Relaxed structures: Zr2Fe

In Zr2Fe, every Zr atom was replaced by Sc or Ti. Each began in the structure of Zr2Fe, and the atoms and the lattice relaxed within its symmetry.

Zr2Fe (I4/mcm), relaxed in PBEsol (VASP):
{"group": "I4/mcm", "cell": {"a": 6.175, "c": 5.651}, "sites": [["Fe", "4a", 0, 0, 0.25], ["Zr", "8h", 0.1792, 0.3208, 0.5]]}

Zr2Fe (I4/mcm), relaxed in LDA (ABINIT):
{"group": "I4/mcm", "cell": {"a": 6.122, "c": 5.59}, "sites": [["Fe", "4a", 0, 0, 0.25], ["Zr", "8h", 0.1789, 0.3211, 0.5]]}

Sc2Fe (I4/mcm), relaxed in LDA (ABINIT):
{"group": "I4/mcm", "cell": {"a": 6.078, "c": 5.542}, "sites": [["Fe", "4a", 0, 0, 0.25], ["Sc", "8h", 0.1786, 0.3214, 0.5]]}

Ti2Fe (I4/mcm), relaxed in LDA (ABINIT):
{"group": "I4/mcm", "cell": {"a": 5.668, "c": 5.216}, "sites": [["Fe", "4a", 0, 0, 0.25], ["Ti", "8h", 0.1776, 0.3224, 0.5]]}

Ti2Fe (I4/mcm), held on the lattice of Zr2Fe, relaxed in PBEsol (VASP):
{"group": "I4/mcm", "cell": {"a": 6.175, "c": 5.651}, "sites": [["Fe", "4a", 0, 0, 0.25], ["Ti", "8h", 0.1875, 0.3125, 0.5]]}

Ti2Fe (I4/mcm), held on the lattice of Zr2Fe, relaxed in LDA (ABINIT):
{"group": "I4/mcm", "cell": {"a": 6.121, "c": 5.59}, "sites": [["Fe", "4a", 0, 0, 0.25], ["Ti", "8h", 0.1883, 0.3117, 0.5]]}
